Relaxed structures: Pu2Ir3Rh3B4

In Pu2Ir3Rh3B4, one Pu atom in 4 (next to 6 B, 2 Pu and 12 Rh) was replaced by Sc, Y or Zr. All runs used one cell of 24 atoms, in which the atoms and the lattice relaxed.

Pu2Ir3Rh3B4 (P6/mmm), spin-polarized, relaxed in PBEsol:
{"group": "P6/mmm", "cell": {"a": 5.586, "c": 11.564}, "sites": [["B", "2c", "1/3", "2/3", 0], ["B", "2d", "1/3", "2/3", 0.5], ["B", "4h", "1/3", "2/3", 0.252], ["Ir", "6i", 0, 0.5, 0.1262], ["Pu", "1a", 0, 0, 0], ["Pu", "1b", 0, 0, 0.5], ["Pu", "2e", 0, 0, 0.2516], ["Rh", "6i", 0, 0.5, 0.3761]]}

Pu2Ir3Rh3B4 (P6/mmm), spin-polarized, relaxed in rVV10:
{"group": "P6/mmm", "cell": {"a": 5.692, "c": 11.78}, "sites": [["B", "2c", "1/3", "2/3", 0], ["B", "2d", "1/3", "2/3", 0.5], ["B", "4h", "1/3", "2/3", 0.2512], ["Ir", "6i", 0, 0.5, 0.1261], ["Pu", "1a", 0, 0, 0], ["Pu", "1b", 0, 0, 0.5], ["Pu", "2e", 0, 0, 0.2513], ["Rh", "6i", 0, 0.5, 0.376]]}

Pu2Ir3Rh3B4 (P6/mmm), spin-polarized, relaxed in r2SCAN:
{"group": "P6/mmm", "cell": {"a": 5.651, "c": 11.575}, "sites": [["B", "2c", "1/3", "2/3", 0], ["B", "2d", "1/3", "2/3", 0.5], ["B", "4h", "1/3", "2/3", 0.251], ["Ir", "6i", 0, 0.5, 0.1262], ["Pu", "1a", 0, 0, 0], ["Pu", "1b", 0, 0, 0.5], ["Pu", "2e", 0, 0, 0.2514], ["Rh", "6i", 0, 0.5, 0.3761]]}

Sc substituting for Pu (next to 6 B, 2 Pu and 12 Rh) in Pu2Ir3Rh3B4 (P6/mmm), 1 in 4, spin-polarized, relaxed in PBEsol:
{"group": "P6/mmm", "cell": {"a": 5.44, "c": 12.107}, "sites": [["B", "2c", "1/3", "2/3", 0], ["B", "2d", "1/3", "2/3", 0.5], ["B", "4h", "1/3", "2/3", 0.2536], ["Ir", "6i", 0, 0.5, 0.1284], ["Pu", "1a", 0, 0, 0], ["Pu", "2e", 0, 0, 0.2499], ["Rh", "6i", 0, 0.5, 0.3796], ["Sc", "1b", 0, 0, 0.5]]}

Sc substituting for Pu (next to 6 B, 2 Pu and 12 Rh) in Pu2Ir3Rh3B4 (P6/mmm), 1 in 4, spin-polarized, relaxed in rVV10:
{"group": "P6/mmm", "cell": {"a": 5.61, "c": 12.002}, "sites": [["B", "2c", "1/3", "2/3", 0], ["B", "2d", "1/3", "2/3", 0.5], ["B", "4h", "1/3", "2/3", 0.2526], ["Ir", "6i", 0, 0.5, 0.1279], ["Pu", "1a", 0, 0, 0], ["Pu", "2e", 0, 0, 0.2517], ["Rh", "6i", 0, 0.5, 0.379], ["Sc", "1b", 0, 0, 0.5]]}

Y substituting for Pu (next to 6 B, 2 Pu and 12 Rh) in Pu2Ir3Rh3B4 (P6/mmm), 1 in 4, spin-polarized, relaxed in PBEsol:
{"group": "P6/mmm", "cell": {"a": 5.435, "c": 12.238}, "sites": [["B", "2c", "1/3", "2/3", 0], ["B", "2d", "1/3", "2/3", 0.5], ["B", "4h", "1/3", "2/3", 0.2522], ["Ir", "6i", 0, 0.5, 0.1272], ["Pu", "1a", 0, 0, 0], ["Pu", "2e", 0, 0, 0.246], ["Rh", "6i", 0, 0.5, 0.3773], ["Y", "1b", 0, 0, 0.5]]}

Zr substituting for Pu (next to 6 B, 2 Pu and 12 Rh) in Pu2Ir3Rh3B4 (P6/mmm), 1 in 4, spin-polarized, relaxed in PBEsol:
{"group": "P6/mmm", "cell": {"a": 5.412, "c": 12.244}, "sites": [["B", "2c", "1/3", "2/3", 0], ["B", "2d", "1/3", "2/3", 0.5], ["B", "4h", "1/3", "2/3", 0.2529], ["Ir", "6i", 0, 0.5, 0.1278], ["Pu", "1a", 0, 0, 0], ["Pu", "2e", 0, 0, 0.2488], ["Rh", "6i", 0, 0.5, 0.3795], ["Zr", "1b", 0, 0, 0.5]]}

Zr substituting for Pu (next to 6 B, 2 Pu and 12 Rh) in Pu2Ir3Rh3B4 (P6/mmm), 1 in 4, spin-polarized, relaxed in r2SCAN (doubtful: it relaxed to a cell whose proportions differ from the given one's by over 8%):
{"group": "P6/mmm", "cell": {"a": 5.593, "c": 11.703}, "sites": [["B", "2c", "1/3", "2/3", 0], ["B", "2d", "1/3", "2/3", 0.5], ["B", "4h", "1/3", "2/3", 0.2516], ["Ir", "6i", 0, 0.5, 0.1268], ["Pu", "1a", 0, 0, 0], ["Pu", "2e", 0, 0, 0.2489], ["Rh", "6i", 0, 0.5, 0.3783], ["Zr", "1b", 0, 0, 0.5]]}
